Computed properties of Pt3Ni2Al (Cmmm)

This crystal was derived from Pt3Cu2Al (Cmmm) by replacing Cu by Ni.

How was it computed?
We optimised the atoms and lattice with plane-wave PBEsol, keeping the symmetry. For comparison we relaxed it with the hybrid HSE06, the machine-learned potential SevenNet-0 and r2SCAN.

Computing times, on virtual CPUs of a shared AMD EPYC server
Method | k-points | One run
PBEsol | 9×9×5 | 1.9 min on 2 CPUs
r2SCAN | 9×9×5 | 2.1 min on 2 CPUs
HISS | 9×9×5 | 1.7 min on 16 CPUs
HSE06 | 9×9×5 | 3.6 min on 16 CPUs
SevenNet-0 | n/a | under 1 s on 1 CPU
One run is the wall time to compute the 12-atom cell from scratch, at fixed geometry with those k-points, plus any analysis of its bands, orbitals and charges, which differs between methods.

HSE06 tends to make a metal's bands too wide and its moments too large, so a GGA is often nearer to measurement. The density of states is a broadened average over interpolated bands, and can be 20% or more from the value at the Fermi level itself. Bulk Pt3Ni2Al was computed with parallel spins. At its relaxed geometry under PBEsol, one antiparallel start ends within 15 meV per magnetic atom, so the true order is left open.

What does the calculation predict?
Formation energy (eV/atom): PBEsol gives −0.455, SevenNet-0 gives −0.440
Spin moment per atom (μB): PBEsol gives 0.20, HSE06 gives 0.46, r2SCAN gives 0.36
Volume per atom (Å³): PBEsol gives 13.22, SevenNet-0 gives 13.84
Bulk modulus (GPa): PBEsol gives 235, SevenNet-0 gives 199
Density of states within 0.4 eV of E_F (states/eV per atom): PBEsol gives 1.13, HSE06 gives 0.24, r2SCAN gives 0.81
Shear modulus (GPa): PBEsol gives 90, SevenNet-0 gives 54

It has no band gap in PBEsol, and the states at the Fermi level are mainly Ni d and Pt d. It has none in HISS or HSE06 either.

What is known of its stability?
At 0 K, PBEsol finds no imaginary vibration at the zone centre, though r2SCAN finds it unstable, with imaginary vibration at the zone centre (down to 397i cm⁻¹).

Where are the atoms?
Orthorhombic, Cmmm (No. 65), with a = 3.858 Å, b = 11.591 Å, c = 7.094 Å
Al 4j (0, 0.1552, 1/2)
Ni 2b (0, 1/2, 0), 2c (0, 1/2, 1/2), 4i (0, 0.1717, 0)
Pt 4k (0, 0, 0.241), 8n (0, 0.3327, 0.255)